Relaxed structures: BiSb3Se2Te4

In a sheet of BiSb3Se2Te4, a fraction x of the Sb atoms was replaced by Sc. Every composition used one cell of 10 atoms with 3 of these sites, and the atoms and the in-plane lattice relaxed.

A sheet of BiSc2SbSe2Te4, relaxed in PBE (VASP):
10
Lattice="0 -7.2611 0 4.1345 0 0 0 0 20.1439" pbc="T T F"
Te 2.067 -1.499 6.53
Te 0 -4.656 6.716
Bi 0 -0.012 8.095
Sc 2.067 -3.705 8.511
Se 2.067 -6.036 10.135
Se 0 -2.442 10.119
Sc 2.067 -1.127 11.652
Sb 0 -4.842 12.108
Te 0 -0.136 13.45
Te 2.067 -3.397 13.604
